Computed properties of Ti2WMoSe4Te3S (Pm)

This crystal was built from W3MoSe4Te4 (Pm; itself made from WSe2 by substitution) by replacing 25% of the Te by S in an ordered pattern, then replacing 66.7% of the W by Ti in an ordered pattern.

We optimised the atoms and lattice with plane-wave PBE+D3(BJ) in VASP, keeping the symmetry. We then ran SCAN (VASP) on the result.

Computing times, on virtual CPUs of a shared server
Method | k-points | One run
PBE+D3(BJ) (VASP) | 6×10×3 | 2.5 min on 6 CPUs
SCAN (VASP) | 6×10×3 | 6.6 min on 4 CPUs
One run is the wall time to compute the 12-atom cell from scratch, at fixed geometry with those k-points, plus any analysis of its bands, orbitals and charges, which differs between methods.

The density of states is a broadened average over interpolated bands, and can be 20% or more from the value at the Fermi level itself. The formation energy's elemental references include the S8 molecule.

data_Ti2WMoSe4Te3S
_symmetry_space_group_name_H-M 'Pm'
_symmetry_Int_Tables_number 6
_cell_length_a 5.974
_cell_length_b 3.308
_cell_length_c 13.115
_cell_angle_alpha 90
_cell_angle_beta 90.18
_cell_angle_gamma 90
loop_
_atom_site_label
_atom_site_fract_x
_atom_site_fract_y
_atom_site_fract_z
Se1 0.3014 0 0.1368
Se2 0.7065 0 0.6136
Se3 0.7934 0.5 0.382
Se4 0.6988 0 0.86
Mo1 0.8747 0.5 0.7387
S1 0.2045 0.5 0.6296
Te1 0.296 0 0.3985
Te2 0.1984 0.5 0.892
Te3 0.8007 0.5 0.1013
W1 0.1159 0.5 0.2547
Ti1 0.3646 0 0.7349
Ti2 0.645 0 0.2578

Method | Formation energy (eV/atom) | Volume per atom (Å³) | Density of states within 0.4 eV of E_F (states/eV per atom)
PBE+D3(BJ) | −0.636 | 21.60 | 0.58
SCAN | n/a | n/a | 0.50

It has no band gap in PBE+D3(BJ).